Relaxed structures: Al5P2As2Sb

Hydrostatic pressure was applied to Al5P2As2Sb. The atoms and the lattice relaxed at each pressure.

Al5P2As2Sb (Imm2), relaxed in r2SCAN (VASP):
{"group": "Imm2", "cell": {"a": 4.028, "b": 4.029, "c": 28.425}, "sites": [["Al", "2a", 0, 0, 0.0035], ["Al", "2a", 0, 0, 0.1951], ["Al", "2a", 0, 0, 0.411], ["Al", "2a", 0, 0, 0.5958], ["Al", "2a", 0, 0, 0.7947], ["As", "2b", 0, 0.5, 0.2449], ["As", "2b", 0, 0.5, 0.6454], ["P", "2b", 0, 0.5, 0.0496], ["P", "2b", 0, 0.5, 0.4573], ["Sb", "2b", 0, 0.5, 0.8528]]}

Al5P2As2Sb (Imm2), at 2 GPa, relaxed in r2SCAN (VASP):
{"group": "Imm2", "cell": {"a": 3.996, "b": 3.997, "c": 28.182}, "sites": [["Al", "2a", 0, 0, 0.0035], ["Al", "2a", 0, 0, 0.195], ["Al", "2a", 0, 0, 0.4111], ["Al", "2a", 0, 0, 0.5957], ["Al", "2a", 0, 0, 0.7946], ["As", "2b", 0, 0.5, 0.2448], ["As", "2b", 0, 0.5, 0.6454], ["P", "2b", 0, 0.5, 0.0496], ["P", "2b", 0, 0.5, 0.4574], ["Sb", "2b", 0, 0.5, 0.8528]]}

Al5P2As2Sb (Imm2), at 2 GPa, relaxed in PBEsol (VASP):
{"group": "Imm2", "cell": {"a": 3.995, "b": 3.996, "c": 28.127}, "sites": [["Al", "2b", 0, 0.5, 0.0035], ["Al", "2b", 0, 0.5, 0.195], ["Al", "2b", 0, 0.5, 0.4113], ["Al", "2b", 0, 0.5, 0.5955], ["Al", "2b", 0, 0.5, 0.7948], ["As", "2a", 0, 0, 0.2449], ["As", "2a", 0, 0, 0.6452], ["P", "2a", 0, 0, 0.0494], ["P", "2a", 0, 0, 0.4575], ["Sb", "2a", 0, 0, 0.853]]}

Al5P2As2Sb (Imm2), at 4 GPa, relaxed in r2SCAN (VASP):
{"group": "Imm2", "cell": {"a": 3.966, "b": 3.968, "c": 27.962}, "sites": [["Al", "2a", 0, 0, 0.0035], ["Al", "2a", 0, 0, 0.195], ["Al", "2a", 0, 0, 0.4112], ["Al", "2a", 0, 0, 0.5957], ["Al", "2a", 0, 0, 0.7946], ["As", "2b", 0, 0.5, 0.2448], ["As", "2b", 0, 0.5, 0.6454], ["P", "2b", 0, 0.5, 0.0496], ["P", "2b", 0, 0.5, 0.4574], ["Sb", "2b", 0, 0.5, 0.8528]]}

Al5P2As2Sb (Imm2), at 4 GPa, relaxed in PBEsol (VASP):
{"group": "Imm2", "cell": {"a": 3.965, "b": 3.966, "c": 27.893}, "sites": [["Al", "2a", 0, 0, 0.0035], ["Al", "2a", 0, 0, 0.1949], ["Al", "2a", 0, 0, 0.4115], ["Al", "2a", 0, 0, 0.5954], ["Al", "2a", 0, 0, 0.7947], ["As", "2b", 0, 0.5, 0.2448], ["As", "2b", 0, 0.5, 0.6452], ["P", "2b", 0, 0.5, 0.0494], ["P", "2b", 0, 0.5, 0.4575], ["Sb", "2b", 0, 0.5, 0.853]]}

Al5P2As2Sb (Imm2), at 6 GPa, relaxed in r2SCAN (VASP):
{"group": "Imm2", "cell": {"a": 3.94, "b": 3.941, "c": 27.759}, "sites": [["Al", "2a", 0, 0, 0.0035], ["Al", "2a", 0, 0, 0.195], ["Al", "2a", 0, 0, 0.4113], ["Al", "2a", 0, 0, 0.5957], ["Al", "2a", 0, 0, 0.7945], ["As", "2b", 0, 0.5, 0.2447], ["As", "2b", 0, 0.5, 0.6453], ["P", "2b", 0, 0.5, 0.0496], ["P", "2b", 0, 0.5, 0.4575], ["Sb", "2b", 0, 0.5, 0.8528]]}

Al5P2As2Sb (Imm2), at 6 GPa, relaxed in PBEsol (VASP):
{"group": "Imm2", "cell": {"a": 3.938, "b": 3.939, "c": 27.678}, "sites": [["Al", "2b", 0, 0.5, 0.0035], ["Al", "2b", 0, 0.5, 0.1949], ["Al", "2b", 0, 0.5, 0.4116], ["Al", "2b", 0, 0.5, 0.5954], ["Al", "2b", 0, 0.5, 0.7946], ["As", "2a", 0, 0, 0.2448], ["As", "2a", 0, 0, 0.6452], ["P", "2a", 0, 0, 0.0494], ["P", "2a", 0, 0, 0.4576], ["Sb", "2a", 0, 0, 0.853]]}
